Relaxed structures: NbMoAl6

In NbMoAl6, one Nb atom in 4 was replaced by Zr or Ta. All runs used one cell of 32 atoms, in which the atoms and the lattice relaxed.

NbMoAl6 (C2/m), spin-polarized, relaxed in HSE06:
{"group": "C2/m", "cell": {"a": 9.229, "b": 3.886, "c": 7.473, "beta": 113.87}, "sites": [["Al", "4i", 0.0017, 0.5, 0.7423], ["Al", "4i", 0.2489, 0, 0.3763], ["Al", "4i", 0.2498, 0, 0.8729], ["Mo", "2c", 0, 0, 0.5], ["Nb", "2a", 0, 0, 0]]}

Zr substituting for Nb in NbMoAl6 (C2/m), 1 in 4, spin-polarized, relaxed in r2SCAN:
{"group": "C2/m", "cell": {"a": 15.037, "b": 7.788, "c": 9.275, "beta": 113.91}, "sites": [["Al", "4i", 0.0635, 0.5, 0.7495], ["Al", "4i", 0.0641, 0, 0.7487], ["Al", "4i", 0.1275, 0, 0.4956], ["Al", "4i", 0.1284, 0.5, 0.4972], ["Al", "4i", 0.1887, 0.5, 0.2495], ["Al", "4i", 0.1893, 0, 0.2506], ["Al", "8j", 0.0636, 0.2516, 0.2507], ["Al", "8j", 0.1298, 0.2521, 0.9984], ["Al", "8j", 0.1878, 0.2501, 0.7479], ["Mo", "4f", 0.25, 0.25, 0.5], ["Mo", "4i", 0.2496, 0.5, 0.0002], ["Nb", "2b", 0, 0.5, 0], ["Nb", "4h", 0, 0.2512, 0.5], ["Zr", "2a", 0, 0, 0]]}

Zr substituting for Nb in NbMoAl6 (C2/m), 1 in 4, spin-polarized, relaxed in PBEsol:
{"group": "C2/m", "cell": {"a": 15.051, "b": 7.728, "c": 9.273, "beta": 113.95}, "sites": [["Al", "4i", 0.0633, 0.5, 0.7492], ["Al", "4i", 0.0638, 0, 0.7485], ["Al", "4i", 0.127, 0, 0.4963], ["Al", "4i", 0.1278, 0.5, 0.4976], ["Al", "4i", 0.1885, 0.5, 0.2493], ["Al", "4i", 0.189, 0, 0.2502], ["Al", "8j", 0.0633, 0.2515, 0.2504], ["Al", "8j", 0.1291, 0.2521, 0.9987], ["Al", "8j", 0.1877, 0.2502, 0.7478], ["Mo", "4f", 0.25, 0.25, 0.5], ["Mo", "4i", 0.2497, 0.5, 0.0002], ["Nb", "2b", 0, 0.5, 0], ["Nb", "4h", 0, 0.2512, 0.5], ["Zr", "2a", 0, 0, 0]]}

Zr substituting for Nb in NbMoAl6 (C2/m), 1 in 4, spin-polarized, relaxed in HSE06:
{"group": "C2/m", "cell": {"a": 14.998, "b": 7.783, "c": 9.279, "beta": 113.83}, "sites": [["Al", "4i", 0.0635, 0.5, 0.7497], ["Al", "4i", 0.0641, 0, 0.7489], ["Al", "4i", 0.1278, 0, 0.4959], ["Al", "4i", 0.1287, 0.5, 0.4973], ["Al", "4i", 0.1886, 0.5, 0.249], ["Al", "4i", 0.1892, 0, 0.2502], ["Al", "8j", 0.0636, 0.2515, 0.2507], ["Al", "8j", 0.13, 0.2521, 0.9986], ["Al", "8j", 0.1877, 0.2502, 0.7476], ["Mo", "4f", 0.25, 0.25, 0.5], ["Mo", "4i", 0.2496, 0.5, 0.0002], ["Nb", "2b", 0, 0.5, 0], ["Nb", "4h", 0, 0.2512, 0.5], ["Zr", "2a", 0, 0, 0]]}

Ta substituting for Nb in NbMoAl6 (C2/m), 1 in 4, spin-polarized, relaxed in r2SCAN:
{"group": "C2/m", "cell": {"a": 15.007, "b": 7.771, "c": 9.221, "beta": 114.0}, "sites": [["Al", "4i", 0.0633, 0.5, 0.75], ["Al", "4i", 0.0635, 0, 0.7504], ["Al", "4i", 0.1285, 0.5, 0.4981], ["Al", "4i", 0.1287, 0, 0.4984], ["Al", "4i", 0.1881, 0.5, 0.2492], ["Al", "4i", 0.1881, 0, 0.2488], ["Al", "8j", 0.0633, 0.2496, 0.2494], ["Al", "8j", 0.1285, 0.2499, 0.998], ["Al", "8j", 0.1883, 0.25, 0.7493], ["Mo", "4f", 0.25, 0.25, 0.5], ["Mo", "4i", 0.2496, 0.5, 0], ["Nb", "2b", 0, 0.5, 0], ["Nb", "4h", 0, 0.2499, 0.5], ["Ta", "2a", 0, 0, 0]]}

Ta substituting for Nb in NbMoAl6 (C2/m), 1 in 4, spin-polarized, relaxed in PBEsol:
{"group": "C2/m", "cell": {"a": 14.976, "b": 7.741, "c": 9.214, "beta": 113.99}, "sites": [["Al", "4i", 0.0632, 0.5, 0.7498], ["Al", "4i", 0.0634, 0, 0.7502], ["Al", "4i", 0.1284, 0.5, 0.4984], ["Al", "4i", 0.1286, 0, 0.4987], ["Al", "4i", 0.188, 0.5, 0.249], ["Al", "4i", 0.1881, 0, 0.2487], ["Al", "8j", 0.0631, 0.2497, 0.2494], ["Al", "8j", 0.1285, 0.25, 0.9984], ["Al", "8j", 0.1882, 0.25, 0.7491], ["Mo", "4f", 0.25, 0.25, 0.5], ["Mo", "4i", 0.2495, 0.5, 0], ["Nb", "2b", 0, 0.5, 0], ["Nb", "4h", 0, 0.2498, 0.5], ["Ta", "2a", 0, 0, 0]]}

Ta substituting for Nb in NbMoAl6 (C2/m), 1 in 4, spin-polarized, relaxed in HSE06:
{"group": "C2/m", "cell": {"a": 14.955, "b": 7.774, "c": 9.223, "beta": 113.9}, "sites": [["Al", "4i", 0.0634, 0.5, 0.7503], ["Al", "4i", 0.0636, 0, 0.7506], ["Al", "4i", 0.1288, 0.5, 0.4982], ["Al", "4i", 0.1289, 0, 0.4984], ["Al", "4i", 0.188, 0.5, 0.2488], ["Al", "4i", 0.1881, 0, 0.2486], ["Al", "8j", 0.0634, 0.2497, 0.2498], ["Al", "8j", 0.129, 0.2502, 0.9982], ["Al", "8j", 0.1882, 0.25, 0.7489], ["Mo", "4f", 0.25, 0.25, 0.5], ["Mo", "4i", 0.2497, 0.5, 0], ["Nb", "2b", 0, 0.5, 0], ["Nb", "4h", 0, 0.25, 0.5], ["Ta", "2a", 0, 0, 0]]}
